Relaxed structures: CdBr3

In CdBr3, every Cd atom was replaced by Zn or Hg. Each began in the structure of CdBr3, and the atoms and the lattice relaxed within its symmetry.

CdBr3 (C2), relaxed in vdW-DF2 (SIESTA) (doubtful: it relaxed to a cell whose proportions differ from the given one's by over 8%):
{"group": "C2", "cell": {"a": 12.419, "b": 6.677, "c": 8.431, "beta": 122.4}, "sites": [["Br", "2a", 0, 0.7207, 0], ["Br", "2b", 0, 0.7485, 0.5], ["Br", "4c", 0.1028, 0.2428, 0.7938], ["Br", "4c", 0.2492, 0.2517, 0.3773], ["Cd", "4c", 0.1921, 0.9853, 0.0923]]}

ZnBr3 (C2), relaxed in r2SCAN (VASP):
{"group": "C2", "cell": {"a": 11.738, "b": 5.989, "c": 8.702, "beta": 121.38}, "sites": [["Br", "2a", 0, 0.761, 0], ["Br", "2b", 0, 0.7251, 0.5], ["Br", "4c", 0.1262, 0.247, 0.8327], ["Br", "4c", 0.2454, 0.2244, 0.3474], ["Zn", "4c", 0.1902, 0, 0.0854]]}

ZnBr3 (C2), relaxed in vdW-DF2 (SIESTA) (doubtful: it relaxed to a cell whose proportions differ from the given one's by over 8%):
{"group": "C2", "cell": {"a": 11.988, "b": 6.207, "c": 8.547, "beta": 120.76}, "sites": [["Br", "2a", 0, 0.741, 0], ["Br", "2b", 0, 0.7378, 0.5], ["Br", "4c", 0.1198, 0.2433, 0.8155], ["Br", "4c", 0.2401, 0.2369, 0.3572], ["Zn", "4c", 0.1884, 0.9948, 0.0864]]}

HgBr3 (C2), relaxed in PBEsol (VASP):
{"group": "C2", "cell": {"a": 12.098, "b": 6.287, "c": 8.903, "beta": 122.73}, "sites": [["Br", "2a", 0, 0.7181, 0], ["Br", "2b", 0, 0.7407, 0.5], ["Br", "4c", 0.1009, 0.2495, 0.8094], ["Br", "4c", 0.2476, 0.7461, 0.6438], ["Hg", "4c", 0.1916, 0.9894, 0.0853]]}

HgBr3 (C2), relaxed in r2SCAN (VASP) (doubtful: it relaxed to a cell whose proportions differ from the given one's by over 8%):
{"group": "C2", "cell": {"a": 11.829, "b": 6.649, "c": 8.157, "beta": 119.23}, "sites": [["Br", "2a", 0, 0.7312, 0], ["Br", "2b", 0, 0.7418, 0.5], ["Br", "4c", 0.1052, 0.2435, 0.7994], ["Br", "4c", 0.2452, 0.7462, 0.6273], ["Hg", "4c", 0.1943, 0.9882, 0.0882]]}

HgBr3 (C2), relaxed in vdW-DF2 (SIESTA) (doubtful: it relaxed to a cell whose proportions differ from the given one's by over 8%):
{"group": "C2", "cell": {"a": 12.001, "b": 6.82, "c": 8.071, "beta": 117.61}, "sites": [["Br", "2a", 0, 0.7075, 0], ["Br", "2b", 0, 0.7536, 0.5], ["Br", "4c", 0.0982, 0.2414, 0.7873], ["Br", "4c", 0.2488, 0.2612, 0.377], ["Hg", "4c", 0.1918, 0.9814, 0.0911]]}

ZnBr3 (C2), held on the lattice of CdBr3, relaxed in PBEsol (VASP):
{"group": "C2", "cell": {"a": 12.087, "b": 6.294, "c": 8.822, "beta": 123.09}, "sites": [["Br", "2a", 0, 0.7913, 0], ["Br", "2b", 0, 0.7098, 0.5], ["Br", "4c", 0.1343, 0.2508, 0.8376], ["Br", "4c", 0.2492, 0.7078, 0.6525], ["Zn", "4c", 0.1911, 0.0052, 0.0802]]}

ZnBr3 (C2), held on the lattice of CdBr3, relaxed in r2SCAN (VASP) (doubtful: it relaxed to a cell whose proportions differ from the given one's by over 8%):
{"group": "C2", "cell": {"a": 12.074, "b": 6.588, "c": 8.318, "beta": 121.89}, "sites": [["Br", "2a", 0, 0.8054, 0], ["Br", "2b", 0, 0.7111, 0.5], ["Br", "4c", 0.1408, 0.2462, 0.8318], ["Br", "4c", 0.2459, 0.7049, 0.6356], ["Zn", "4c", 0.1924, 0.0051, 0.0831]]}

ZnBr3 (C2), held on the lattice of CdBr3, relaxed in vdW-DF2 (SIESTA) (doubtful: it relaxed to a cell whose proportions differ from the given one's by over 8%):
{"group": "C2", "cell": {"a": 12.416, "b": 6.678, "c": 8.429, "beta": 122.38}, "sites": [["Br", "2a", 0, 0.7731, 0], ["Br", "2b", 0, 0.7297, 0.5], ["Br", "4c", 0.1282, 0.2442, 0.8143], ["Br", "4c", 0.2473, 0.2213, 0.365], ["Zn", "4c", 0.1897, 0.9975, 0.0818]]}
